Relaxed structures from a DFT study of Au on Si's site in ZrSiO4 (I41/amd)

They can include metastable forms and reference structures, such as a clean host or a free molecule. Learned potentials proposed many of the starting structures, and made any amorphous part.

A periodic cell (AuO64Si15Zr16, charge +1), relaxed in DD-RSH-CAM:
96
Lattice="6.6226 -6.6226 5.988 6.6226 6.6226 5.988 -6.6226 -6.6226 5.988" pbc="T T T"
O -1.2 -1.584 2.648
O 1.191 -1.598 2.651
Si -0.005 -1.633 3.746
Zr 3.37 1.655 3.752
O 3.303 -2.85 4.156
O 3.315 -0.431 4.167
O -0.007 -2.87 4.792
O -0.006 -0.467 4.868
Zr -0.006 -4.967 5.236
Si 3.314 -1.648 5.236
O -4.494 -4.97 5.589
O 4.511 -4.964 5.625
O -2.098 -4.967 5.678
O 2.098 -4.967 5.68
O 2.116 1.655 5.709
O 4.534 1.656 5.66
O 2.114 -1.664 6.32
O 4.531 -1.645 6.303
Si -3.338 -4.967 6.721
Si 3.329 -4.968 6.731
Zr -0.006 -1.682 6.719
Zr 6.622 -1.577 6.699
Zr 6.621 4.893 6.707
O 6.686 -6.158 6.826
O 6.707 -3.76 6.815
Si 3.335 1.656 6.755
O -0.006 -6.171 7.136
O -0.006 -3.762 7.137
O 6.612 0.456 7.168
O 6.612 2.859 7.169
O -3.38 -6.162 7.818
O 3.368 -6.164 7.826
O -3.381 -3.771 7.817
O 3.374 -3.773 7.829
O 3.348 0.443 7.822
O 3.347 2.867 7.823
Zr -3.321 -8.276 8.231
Zr 3.307 -8.276 8.228
Si -0.013 -4.967 8.206
Au 6.526 -4.944 8.226
Zr 3.308 -1.658 8.229
Si 6.617 1.657 8.252
O -1.219 -8.224 8.625
O 1.206 -8.225 8.625
O -1.218 -1.705 8.629
O 1.206 -1.705 8.63
O 5.425 -1.732 8.632
O 7.816 -1.713 8.639
O -1.217 -4.966 9.287
O 1.185 -4.966 9.294
O 5.412 1.656 9.32
O 7.819 1.656 9.324
O 7.783 -4.976 9.612
Si -0.007 -8.233 9.69
O 5.382 -4.999 9.661
Si -0.006 -1.695 9.696
Si 6.618 -1.68 9.732
Zr 3.334 1.655 9.735
Zr 9.904 1.656 9.747
Zr 3.213 -4.969 9.773
O 3.316 -9.471 10.137
O 3.318 -0.464 10.136
O 9.927 -0.461 10.145
O 3.29 -7.055 10.159
O 3.292 -2.881 10.159
O 9.939 -2.88 10.154
O -0.009 -9.454 10.725
O -0.007 -0.474 10.736
O -0.007 -7.037 10.79
O -0.008 -2.893 10.794
O 6.611 -2.852 10.848
O 6.615 -0.445 10.779
Zr 0.009 -11.586 11.048
Si 3.301 -8.273 11.223
Zr -0.018 -4.965 11.225
Si 3.3 -1.662 11.223
Si 9.937 -1.664 11.224
Zr 6.605 -4.971 11.399
O 2.056 -4.967 11.664
O 4.475 -4.965 11.738
O 2.084 -8.262 12.289
O 4.5 -8.285 12.307
O 2.083 -1.669 12.29
O 8.734 -1.651 12.304
O 11.153 -1.666 12.293
O 4.499 -1.65 12.307
Zr 6.616 -1.631 12.704
Si 3.251 -4.967 12.766
O 6.615 -6.191 13.18
O 6.615 -3.743 13.178
O 3.245 -6.18 13.83
O 3.244 -3.753 13.829
Zr 3.302 -8.28 14.219
Si 6.612 -4.966 14.218
O 5.391 -4.966 15.26
O 7.84 -4.966 15.253

A periodic cell (AuO64Si15Zr16, charge -1), relaxed in DD-RSH-CAM:
96
Lattice="6.6226 -6.6226 5.988 6.6226 6.6226 5.988 -6.6226 -6.6226 5.988" pbc="T T T"
O 0.441 0.415 0.817
O -1.167 -1.565 2.618
O 1.236 -1.637 2.702
Si 0 -1.638 3.744
O 1.24 1.214 3.675
Zr 3.279 1.611 3.797
O 3.332 -2.89 4.193
O 3.376 -0.477 4.151
O -0.011 -2.88 4.789
O -0.14 -0.5 4.886
Zr 0.001 -4.968 5.24
Si 3.305 -1.663 5.239
O 4.468 -5.108 5.594
O -4.467 -4.827 5.594
O -2.087 -4.956 5.69
O 2.087 -4.979 5.691
O 4.54 1.64 5.678
O 2.136 1.694 5.766
O 2.078 -1.636 6.286
O 4.49 -1.592 6.328
Si -3.329 -4.968 6.736
Si 3.33 -4.968 6.736
Zr -0.029 -1.675 6.72
Zr 6.578 -1.689 6.684
Zr 6.666 5 6.682
O 6.183 -3.727 6.805
Si 3.36 1.672 6.785
O 0.005 -6.171 7.149
O -0.005 -3.765 7.148
O 6.615 0.441 7.165
O 6.632 2.869 7.165
O -3.329 -6.204 7.777
O 3.331 -3.731 7.777
O 3.384 2.893 7.841
O 3.403 -6.134 7.862
O -3.403 -3.801 7.861
O 3.341 0.461 7.854
Zr -3.303 -8.287 8.234
Zr 3.346 -8.244 8.232
Si 0 -4.968 8.234
Au 6.625 -4.966 8.234
Zr 3.303 -1.648 8.235
Si 6.623 1.655 8.233
O -1.194 -8.25 8.613
O 1.238 -8.207 8.627
O -1.237 -1.729 8.627
O 1.195 -1.686 8.614
O 7.79 -1.748 8.606
O 5.386 -1.674 8.69
O -1.214 -4.976 9.303
O 1.214 -4.959 9.303
O 5.42 1.661 9.319
O 7.826 1.65 9.319
Si 0.017 -8.231 9.683
O 5.383 -4.528 9.663
Si -0.017 -1.704 9.683
Si 6.623 -1.674 9.732
Zr 9.915 1.624 9.75
Zr 3.33 1.685 9.748
Zr 3.345 -4.923 9.784
O 3.352 -9.44 10.12
O 3.248 -2.836 10.14
O 9.894 -0.494 10.12
O 3.328 -7.038 10.177
O 9.919 -2.897 10.178
O 3.291 -0.422 10.181
O 0.039 -9.455 10.702
O -0.04 -0.48 10.701
O -0.014 -7.051 10.79
O 0.015 -2.885 10.79
O 6.634 -0.432 10.777
O 6.762 -2.812 10.874
Zr 0 -11.591 11.147
Si 3.298 -8.265 11.228
Zr 0 -4.967 11.228
Si 9.948 -1.67 11.228
Si 3.318 -1.649 11.228
Zr 6.623 -4.967 11.308
O 2.083 -4.953 11.665
O 4.488 -5.007 11.754
O 2.071 -8.294 12.278
O 4.473 -8.319 12.336
O 2.132 -1.72 12.317
O 4.545 -1.676 12.275
O 8.772 -1.616 12.335
O 11.175 -1.64 12.278
Zr 6.654 -1.637 12.707
Si 3.264 -4.985 12.773
O 6.616 -6.192 13.174
O 6.63 -3.743 13.174
O 3.239 -6.205 13.829
O 3.282 -3.774 13.842
Zr 3.276 -8.314 14.223
Si 6.623 -4.967 14.222
O 5.399 -4.974 15.27
O 7.847 -4.96 15.27

A periodic cell (AuO64Si15Zr16, charge -2, net moment 1 μB), relaxed in DD-RSH-CAM:
96
Lattice="6.6226 -6.6226 5.988 6.6226 6.6226 5.988 -6.6226 -6.6226 5.988" pbc="T T T"
O -1.211 -1.634 2.664
O 1.22 -1.623 2.693
Si -0.008 -1.655 3.737
O 1.381 1.311 3.714
Zr 3.337 1.62 3.861
O 3.312 -2.884 4.178
O 3.383 -0.48 4.16
O -0.006 -2.897 4.788
O -0.067 -0.524 4.889
Zr -0.008 -4.981 5.236
Si 3.305 -1.669 5.236
O 4.451 -5.039 5.584
O -4.512 -4.938 5.645
O -2.108 -4.972 5.676
O 2.078 -4.98 5.683
O 4.559 1.644 5.702
O 2.143 1.687 5.824
O 2.091 -1.661 6.295
O 4.493 -1.593 6.312
Zr 6.595 -1.636 6.61
Si -3.327 -4.981 6.747
Si 3.319 -4.982 6.735
Zr -0.011 -1.684 6.717
Zr 6.623 5.078 6.685
O 6.292 -3.593 6.756
Si 3.374 1.659 6.812
O 6.622 -6.241 6.886
O -0.004 -6.18 7.136
O -0.009 -3.778 7.138
O 6.62 0.455 7.16
O 6.631 2.874 7.17
O -3.313 -6.202 7.796
O 3.34 -6.186 7.807
O -3.342 -3.773 7.825
O 3.35 -3.753 7.778
O 3.368 0.44 7.868
O 3.395 2.874 7.871
Zr -3.324 -8.272 8.23
Zr 3.335 -8.26 8.229
Si 0.016 -4.98 8.229
Au 7.112 -4.496 8.225
Zr 3.324 -1.676 8.232
Si 6.617 1.665 8.229
O -1.209 -8.228 8.59
O 1.225 -8.201 8.589
O -1.222 -1.728 8.613
O 1.211 -1.719 8.605
O 7.822 -1.698 8.633
O 5.394 -1.664 8.662
O -1.194 -4.976 9.3
O 1.222 -4.965 9.29
O 5.417 1.645 9.323
O 7.818 1.64 9.322
Si 0.01 -8.222 9.646
O 5.351 -4.978 9.578
Si -0.002 -1.71 9.671
Si 6.614 -1.68 9.711
Zr 9.912 1.637 9.742
Zr 3.43 -4.974 9.777
Zr 3.307 1.654 9.755
O 3.297 -2.864 10.146
O 9.913 -0.48 10.135
O 3.311 -9.488 10.153
O 3.301 -7.082 10.161
O 9.933 -2.884 10.158
O 3.295 -0.451 10.165
O 0.035 -9.453 10.634
O -0.011 -0.472 10.661
O -0.005 -7.037 10.757
O 0.002 -2.885 10.775
O 6.658 -2.865 10.812
O 6.625 -0.461 10.783
Zr -0.048 -11.613 11.198
Si 3.301 -8.288 11.225
Zr 6.603 -5.023 11.245
Zr 0.037 -4.937 11.224
Si 3.307 -1.666 11.223
Si 9.932 -1.673 11.222
O 2.087 -4.972 11.675
O 4.501 -4.984 11.791
O 2.09 -8.286 12.29
O 4.493 -8.305 12.313
O 2.11 -1.676 12.302
O 4.522 -1.679 12.282
O 8.731 -1.664 12.294
O 11.138 -1.673 12.286
Zr 6.628 -1.668 12.692
Si 3.261 -4.975 12.779
O 6.617 -6.203 13.17
O 6.619 -3.751 13.164
O 3.244 -6.197 13.836
O 3.253 -3.762 13.844
Zr 3.298 -8.298 14.218
Si 6.623 -4.973 14.217
O 5.393 -4.98 15.265
O 7.846 -4.977 15.27

A periodic cell (AuO64Si15Zr16, charge -3), relaxed in DD-RSH-CAM:
96
Lattice="6.6226 -6.6226 5.988 6.6226 6.6226 5.988 -6.6226 -6.6226 5.988" pbc="T T T"
O -1.215 -1.643 2.682
O 1.229 -1.634 2.686
Si 0.004 -1.655 3.731
Zr 3.314 1.641 3.851
O 3.33 -2.875 4.189
O 3.36 -0.471 4.154
O 0 -2.894 4.789
O -0.009 -0.521 4.88
Zr -0.014 -4.982 5.238
Si 3.316 -1.653 5.239
O 4.429 -5.064 5.573
O -4.502 -4.942 5.643
O -2.107 -4.982 5.667
O 2.067 -4.972 5.687
O 4.554 1.655 5.701
O 2.139 1.667 5.828
O 2.103 -1.664 6.297
O 4.502 -1.55 6.31
Zr 6.621 -1.683 6.633
Si 3.313 -4.984 6.737
O 6.13 -3.576 6.719
Zr 0.004 -1.674 6.716
Zr 6.626 5.084 6.665
Si -3.32 -4.962 6.752
Si 3.371 1.657 6.811
O 6.55 -6.288 6.859
O -0.01 -6.179 7.143
O -0.01 -3.777 7.141
O 6.603 0.454 7.151
O 6.629 2.864 7.17
O -3.308 -6.189 7.797
O 3.325 -6.194 7.799
O 3.351 -3.752 7.774
O -3.215 -3.742 7.803
O 3.374 0.441 7.871
O 3.386 2.876 7.867
Zr -3.32 -8.257 8.235
Zr 3.344 -8.257 8.23
Si 0.013 -4.979 8.236
Au 7.175 -4.293 8.18
Zr 3.348 -1.676 8.225
Si 6.614 1.655 8.227
O -1.199 -8.238 8.615
O 1.235 -8.191 8.579
O -1.204 -1.724 8.604
O 1.232 -1.734 8.597
O 5.415 -1.65 8.666
O 7.867 -1.529 8.673
O -1.191 -4.987 9.309
O 1.221 -4.97 9.292
O 5.415 1.646 9.322
O 7.817 1.636 9.322
O 5.315 -5.086 9.605
Si 0.036 -8.23 9.656
O 8.012 -5.21 9.675
Si 0.016 -1.721 9.659
Si 6.64 -1.661 9.713
Zr 9.917 1.641 9.745
Zr 3.442 -4.979 9.794
Zr 3.299 1.652 9.754
O 3.321 -2.86 10.149
O 9.948 -0.468 10.143
O 3.32 -9.493 10.16
O 3.277 -7.089 10.165
O 9.935 -2.869 10.152
O 3.31 -0.453 10.163
O 0.125 -9.463 10.633
O 0.015 -0.478 10.632
O 0.013 -7.048 10.767
O 0.009 -2.896 10.761
O 6.657 -2.844 10.82
O 6.607 -0.451 10.803
Zr -0.057 -11.631 11.243
Si 3.312 -8.29 11.229
Zr 0.029 -4.953 11.228
Zr 6.597 -5.017 11.201
Si 3.321 -1.663 11.226
Si 9.938 -1.664 11.221
O 2.084 -4.971 11.69
O 4.503 -4.937 11.816
O 2.116 -8.299 12.311
O 4.52 -8.273 12.294
O 2.12 -1.669 12.296
O 4.526 -1.672 12.297
O 8.731 -1.654 12.283
O 11.135 -1.692 12.29
Zr 6.632 -1.669 12.699
Si 3.261 -4.956 12.79
O 6.613 -6.201 13.166
O 6.629 -3.743 13.17
O 3.265 -6.18 13.842
O 3.237 -3.746 13.858
Zr 3.31 -8.291 14.22
Si 6.628 -4.972 14.218
O 5.4 -4.966 15.272
O 7.857 -4.991 15.263

A periodic cell (AuO64Si15Zr16, net moment 1 μB), relaxed in HSE06:
96
Lattice="6.6226 -6.6226 5.988 6.6226 6.6226 5.988 -6.6226 -6.6226 5.988" pbc="T T T"
O -1.197 -1.601 2.643
O 1.219 -1.623 2.682
O 1.31 1.27 3.674
Si -0.007 -1.645 3.75
Zr 3.365 1.614 3.815
O 3.314 -2.894 4.169
O 3.371 -0.468 4.159
O -0.008 -2.895 4.793
O -0.095 -0.494 4.89
Zr 0 -4.974 5.237
Si 3.302 -1.672 5.236
O 4.48 -5.069 5.582
O -4.526 -4.911 5.63
O -2.099 -4.959 5.684
O 2.079 -4.982 5.678
O 4.569 1.643 5.684
O 2.139 1.669 5.771
O 2.08 -1.66 6.302
O 4.505 -1.603 6.313
Si -3.337 -4.986 6.735
Si 3.329 -4.981 6.721
Zr -0.016 -1.687 6.728
Zr 6.588 -1.609 6.656
Zr 6.632 4.972 6.729
O 6.244 -3.664 6.798
Si 3.372 1.657 6.79
O 6.77 -6.149 6.912
O 0.003 -6.184 7.135
O -0.002 -3.761 7.146
O 6.628 0.453 7.163
O 6.632 2.885 7.17
O -3.323 -6.209 7.798
O 3.373 -6.171 7.829
O 3.351 -3.755 7.789
O 3.387 2.882 7.846
O -3.442 -3.798 7.85
O 3.359 0.439 7.856
Zr -3.308 -8.29 8.231
Zr 3.327 -8.269 8.229
Si 0.016 -4.976 8.218
Au 6.909 -4.687 8.23
Zr 3.307 -1.659 8.229
Si 6.62 1.665 8.241
O -1.21 -8.238 8.604
O 1.234 -8.209 8.614
O 7.798 -1.793 8.609
O -1.234 -1.704 8.645
O 1.207 -1.681 8.635
O 5.388 -1.674 8.662
O -1.196 -4.968 9.297
O 1.236 -4.965 9.29
O 7.835 1.647 9.314
O 5.412 1.652 9.324
O 5.447 -4.827 9.548
Si 0.008 -8.224 9.67
Zr 3.323 -4.964 9.73
Si -0.007 -1.681 9.71
Si 6.611 -1.689 9.724
Zr 9.911 1.632 9.732
Zr 3.322 1.663 9.75
O 3.32 -9.478 10.137
O 3.285 -2.875 10.138
O 9.89 -0.483 10.117
O 3.321 -7.054 10.162
O 9.938 -2.905 10.164
O 3.293 -0.442 10.166
O 0.021 -9.458 10.689
O -0.006 -7.028 10.775
O 0.007 -2.883 10.804
O 6.685 -2.877 10.829
O -0.012 -0.456 10.758
O 6.638 -0.45 10.776
Zr -0.035 -11.572 11.122
Si 3.299 -8.279 11.226
Zr 0.026 -4.948 11.224
Si 3.305 -1.669 11.224
Si 9.94 -1.675 11.221
Zr 6.647 -5.009 11.326
O 2.091 -4.967 11.644
O 4.518 -4.986 11.689
O 2.069 -8.281 12.284
O 4.491 -8.329 12.33
O 2.098 -1.689 12.31
O 4.532 -1.681 12.281
O 8.741 -1.654 12.31
O 11.165 -1.652 12.286
Si 3.293 -4.981 12.738
Zr 6.637 -1.651 12.698
O 6.618 -6.204 13.175
O 6.63 -3.743 13.164
O 3.27 -6.207 13.802
O 3.292 -3.767 13.813
Zr 3.294 -8.303 14.218
Si 6.629 -4.967 14.218
O 5.392 -4.978 15.26
O 7.853 -4.966 15.271

A periodic cell (AuO64Si15Zr16, net moment 1 μB), relaxed in DD-RSH-CAM:
96
Lattice="6.6226 -6.6226 5.988 6.6226 6.6226 5.988 -6.6226 -6.6226 5.988" pbc="T T T"
O -1.189 -1.616 2.643
O 1.211 -1.632 2.682
O 1.323 1.295 3.682
Si -0.005 -1.652 3.75
Zr 3.365 1.612 3.826
O 3.313 -2.888 4.17
O 3.367 -0.478 4.16
O -0.006 -2.89 4.797
O -0.084 -0.505 4.888
Zr -0.001 -4.976 5.236
Si 3.3 -1.674 5.236
O 4.469 -5.057 5.584
O -4.519 -4.917 5.639
O -2.106 -4.96 5.683
O 2.084 -4.98 5.675
O 4.564 1.637 5.692
O 2.15 1.664 5.782
O 2.086 -1.66 6.302
O 4.496 -1.607 6.312
Zr 6.586 -1.609 6.645
Si -3.332 -4.989 6.738
Si 3.322 -4.979 6.721
Zr -0.016 -1.687 6.733
Zr 6.632 4.958 6.729
O 6.269 -3.65 6.789
Si 3.374 1.655 6.797
O 6.752 -6.15 6.919
O 0.004 -6.176 7.136
O -0.004 -3.768 7.147
O 6.627 0.459 7.159
O 6.63 2.873 7.17
O -3.317 -6.207 7.796
O 3.358 -6.163 7.828
O 3.342 -3.763 7.789
O -3.44 -3.808 7.851
O 3.359 0.445 7.862
O 3.387 2.873 7.852
Zr -3.307 -8.289 8.225
Zr 3.325 -8.271 8.229
Si 0.011 -4.975 8.219
Au 6.96 -4.636 8.23
Zr 3.308 -1.659 8.235
Si 6.621 1.66 8.24
O -1.203 -8.238 8.597
O 1.224 -8.21 8.608
O 7.789 -1.791 8.609
O -1.226 -1.698 8.648
O 1.199 -1.678 8.639
O 5.389 -1.668 8.664
O -1.19 -4.969 9.3
O 1.224 -4.966 9.289
O 7.828 1.645 9.313
O 5.421 1.653 9.323
O 5.446 -4.846 9.54
Si 0.006 -8.222 9.662
Zr 3.309 -4.964 9.73
Si -0.008 -1.677 9.714
Si 6.607 -1.683 9.722
Zr 9.909 1.633 9.727
Zr 3.321 1.661 9.757
O 3.317 -9.472 10.139
O 3.283 -2.87 10.138
O 9.893 -0.49 10.119
O 3.319 -7.062 10.159
O 9.943 -2.898 10.166
O 3.289 -0.45 10.17
O 0.016 -9.447 10.678
O -0.011 -7.032 10.767
O 0.007 -2.878 10.801
O 6.679 -2.871 10.82
O -0.013 -0.463 10.767
O 6.637 -0.457 10.776
Zr -0.039 -11.564 11.125
Si 3.298 -8.278 11.226
Zr 0.026 -4.948 11.224
Si 3.302 -1.671 11.224
Si 9.941 -1.676 11.222
Zr 6.655 -5.013 11.322
O 2.096 -4.967 11.647
O 4.511 -4.987 11.68
O 2.076 -8.276 12.282
O 4.484 -8.326 12.329
O 2.104 -1.691 12.31
O 4.524 -1.684 12.278
O 8.747 -1.657 12.309
O 11.157 -1.655 12.289
Si 3.297 -4.982 12.733
Zr 6.634 -1.653 12.69
O 6.622 -6.195 13.172
O 6.631 -3.753 13.162
O 3.276 -6.2 13.799
O 3.296 -3.774 13.808
Zr 3.293 -8.303 14.218
Si 6.629 -4.967 14.218
O 5.402 -4.975 15.264
O 7.844 -4.966 15.274

A periodic cell (AuO64Si15Zr16, atomic moments summing to 0.9 μB), relaxed in r2SCAN:
96
Lattice="6.6226 -6.6226 5.988 6.6226 6.6226 5.988 -6.6226 -6.6226 5.988" pbc="T T T"
O 1.179 -1.558 2.619
O -1.236 -1.626 2.691
Si 0.001 -1.632 3.743
Zr 3.324 1.677 3.778
O 3.269 -2.841 4.133
O 3.292 -0.412 4.188
O 0.012 -2.887 4.781
O 0.128 -0.473 4.875
Zr -0.002 -4.971 5.235
Si 3.318 -1.651 5.236
O -4.5 -5.103 5.596
O 4.498 -4.842 5.597
O -2.087 -4.986 5.69
O 2.083 -4.958 5.69
O 2.116 1.626 5.749
O 4.551 1.661 5.67
O 2.129 -1.702 6.339
O 4.557 -1.677 6.284
Si -3.341 -4.975 6.728
Si 3.337 -4.969 6.728
Zr 0.022 -1.681 6.719
Zr 6.646 -1.644 6.693
Zr 6.594 4.946 6.695
O 6.222 -6.198 6.813
O 7.023 -3.741 6.812
Si 3.354 1.64 6.771
O -0.003 -6.186 7.143
O 0 -3.757 7.144
O 6.624 0.431 7.17
O 6.617 2.873 7.171
O 3.342 -6.206 7.78
O -3.347 -3.738 7.781
O 3.381 0.407 7.822
O 3.346 2.861 7.838
O -3.415 -6.154 7.852
O 3.41 -3.791 7.853
Zr -3.337 -8.259 8.23
Zr 3.301 -8.291 8.23
Si -0.002 -4.972 8.219
Au 6.613 -4.965 8.229
Zr 3.333 -1.685 8.229
Si 6.62 1.651 8.24
O -1.246 -8.208 8.636
O 1.207 -8.246 8.622
O 5.439 -1.763 8.607
O -1.212 -1.697 8.622
O 1.241 -1.733 8.637
O 7.855 -1.691 8.679
O -1.224 -4.968 9.289
O 1.219 -4.975 9.29
O 5.406 1.649 9.316
O 7.835 1.652 9.316
O 5.391 -5.375 9.648
O 7.847 -4.576 9.645
Si -0.014 -8.236 9.688
Si 0.009 -1.705 9.688
Si 6.617 -1.688 9.731
Zr 3.331 1.627 9.739
Zr 9.911 1.674 9.741
Zr 3.294 -4.998 9.766
O 3.256 -7.079 10.145
O 9.983 -2.864 10.143
O 3.351 -0.48 10.121
O 3.291 -9.52 10.173
O 3.325 -2.908 10.175
O 9.952 -0.424 10.174
O -0.03 -9.474 10.709
O 0.025 -0.468 10.711
O 0.007 -7.04 10.789
O -0.012 -2.903 10.789
O 6.605 -0.434 10.77
O 6.492 -2.849 10.863
Zr -0.001 -11.592 11.096
Si 3.312 -8.286 11.224
Zr -0.003 -4.971 11.224
Si 3.3 -1.67 11.223
Si 9.929 -1.658 11.224
Zr 6.619 -4.973 11.352
O 2.066 -4.98 11.659
O 4.5 -4.943 11.738
O 4.546 -8.265 12.275
O 2.105 -8.231 12.304
O 8.695 -1.679 12.274
O 11.136 -1.714 12.304
O 2.061 -1.644 12.272
O 4.489 -1.621 12.326
Zr 6.597 -1.64 12.707
Si 3.263 -4.96 12.76
O 6.627 -6.21 13.182
O 6.613 -3.733 13.182
O 3.272 -6.182 13.825
O 3.235 -3.728 13.812
Zr 3.316 -8.275 14.218
Si 6.62 -4.971 14.218
O 5.381 -4.964 15.254
O 7.86 -4.979 15.253
